Magnetic moments of MgGd3AlS7 (P63)

The starting structure is Materials Project mp-1190789.

Method
VASP relaxed the atoms and the lattice in PBE+U, with PBE PAW potentials (Mg, Al, S, Gd), a 520 eV cutoff, Gaussian smearing of 0.05 eV, U = 6 eV on Gd f and 3×3×4 k-points along the computed cell's own vectors. The spins are collinear and spin–orbit coupling is left out, so no moment has an orbital part. An atom's moment is the part within a sphere round it, so the atoms' moments needn't add up to the cell's. In a test, a search of spin orders like the one below ended with antiparallel spins for three in four known antiferromagnets, and with parallel ones for seven in eight ferromagnets.

Computing times, on virtual CPUs of a shared Intel Xeon server
Method | k-points | Work | Runs | Total CPU time
PBE+U (VASP) | 3×3×4 | 1 cell of 24 atoms, relaxed | 4 | 20 h
A total includes any relaxation, mostly from another method's geometry, and further runs for band edges, spin states, other properties or references, whose cells and meshes can differ.

The PBE+U formation energy is against the pure elements, each relaxed by the same method. It includes the fitted corrections of Wang et al. (2021) that the Materials Project uses: −0.503 eV for each S. In a test on known compounds, such values lay typically 0.05 eV per atom from measured enthalpies, and over 0.18 in one case of ten. It doesn't show whether the crystal is stable against other compounds.

Results
Property | Method and value
Net spin moment of the 24-atom cell | PBE+U gives 42.00 μB
Formation energy | PBE+U gives −2.037 eV/atom
Volume | PBE+U gives 21.56 Å³ per atom

In PBE+U the state given has parallel spins, and a gap at the computed k-points. Its spins started with sizes of 7 μB on Gd. The crystal was first relaxed from a start with parallel spins, and two other patterns of signs were then tried at that geometry. The first state is the one given. The nearest other had antiparallel spins that cancel, and lay within 1 meV per atom of Gd of it, above or below. So small a difference leaves the true order open. The relaxation kept the symmetry of the atoms and their starting spins. Any distortions of under 0.02 Å were then averaged out.

Structure
The crystal is hexagonal (P63). Its 24-atom cell in extended XYZ format, in Å:
24
Lattice="9.8201 0 0 -4.91 8.5044 0 0 0 6.1972" pbc="T T T"
Mg 0 0 5.853
Mg 0 0 2.755
Al 4.91 2.835 2.15
Al 0 5.67 5.248
S 8.13 1.184 1.142
S 4.729 6.449 1.142
S 1.871 0.872 1.142
S -3.22 7.32 4.24
S 0.181 2.056 4.24
S 3.039 7.633 4.24
S 5.173 0.802 3.101
S 6.539 4.079 3.101
S 3.018 3.624 3.101
S -0.263 7.703 0.003
S -1.629 4.426 0.003
S 1.892 4.881 0.003
S 4.91 2.835 6.097
S 0 5.67 2.999
Gd 7.212 1.944 4.765
Gd 4.53 5.274 4.765
Gd 2.987 1.286 4.765
Gd -2.302 6.561 1.666
Gd 0.38 3.23 1.666
Gd 1.923 7.218 1.666

Spin moments in μB, in the same order of atoms:
PBE+U: 0.00 0.00 0.00 0.00 −0.03 −0.03 −0.03 −0.03 −0.03 −0.03 −0.03 −0.03 −0.03 −0.03 −0.03 −0.03 −0.03 −0.03 6.86 6.86 6.86 6.86 6.86 6.86